Relaxed structures: TaV3B4

The V and Ta atoms of TaV3B4 were arranged in different patterns on the sites that they share. All patterns used one cell of 16 atoms with 8 of these sites, and the atoms and the lattice relaxed.

TaV3B4 (Cm), Imm2 order, relaxed in r2SCAN (VASP):
{"group": "Cm", "cell": {"a": 8.777, "b": 6.026, "c": 3.114, "beta": 110.78}, "sites": [["B", "2a", 0.4353, 0.5, 0.5619], ["B", "2a", 0.4453, 0, 0.5718], ["B", "4b", 0.3167, 0.2563, 0.4432], ["Ta", "2a", 0.2266, 0, 0.8531], ["V", "2a", 0.2293, 0.5, 0.8558], ["V", "4b", 0.0213, 0.2516, 0.1481]]}

TaV3B4 (Cm), Imm2 order, relaxed in PBEsol (GPAW):
{"group": "Cm", "cell": {"a": 8.748, "b": 6.01, "c": 3.103, "beta": 110.77}, "sites": [["B", "2a", 0.4353, 0.5, 0.562], ["B", "2a", 0.4451, 0, 0.5717], ["B", "4b", 0.3166, 0.256, 0.4431], ["Ta", "2a", 0.2266, 0, 0.8531], ["V", "2a", 0.2294, 0.5, 0.8559], ["V", "4b", 0.0215, 0.2515, 0.1482]]}

TaV3B4 (P-1), relaxed in PBEsol (GPAW):
{"group": "P-1", "cell": {"a": 5.305, "b": 5.32, "c": 6.197, "alpha": 72.93, "beta": 72.95, "gamma": 68.93}, "sites": [["B", "2i", 0.18, 0.9353, 0.7263], ["B", "2i", 0.184, 0.9382, 0.2133], ["B", "2i", 0.3063, 0.5642, 0.2735], ["B", "2i", 0.3087, 0.5645, 0.7908], ["Ta", "2i", 0.4748, 0.2275, 0.5773], ["V", "2i", 0.0206, 0.2706, 0.4251], ["V", "2i", 0.0213, 0.2726, 0.9283], ["V", "2i", 0.4777, 0.2302, 0.0716]]}

TaV3B4 (Pm), relaxed in r2SCAN (VASP):
{"group": "Pm", "cell": {"a": 4.389, "b": 3.015, "c": 6.214, "beta": 110.65}, "sites": [["B", "1a", 0.3253, 0, 0.2114], ["B", "1a", 0.8449, 0, 0.7311], ["B", "1b", 0.1484, 0.5, 0.2759], ["B", "1b", 0.6533, 0.5, 0.7887], ["Ta", "1b", 0.7205, 0.5, 0.4269], ["V", "1a", 0.2827, 0, 0.5781], ["V", "1a", 0.7738, 0, 0.0699], ["V", "1b", 0.2172, 0.5, 0.9268]]}

TaV3B4 (Pm), relaxed in PBEsol (GPAW):
{"group": "Pm", "cell": {"a": 4.374, "b": 3.007, "c": 6.193, "beta": 110.66}, "sites": [["B", "1a", 0.3258, 0, 0.2115], ["B", "1a", 0.8448, 0, 0.7309], ["B", "1b", 0.1488, 0.5, 0.276], ["B", "1b", 0.653, 0.5, 0.7885], ["Ta", "1b", 0.7206, 0.5, 0.4269], ["V", "1a", 0.2825, 0, 0.578], ["V", "1a", 0.7736, 0, 0.0701], ["V", "1b", 0.217, 0.5, 0.9269]]}
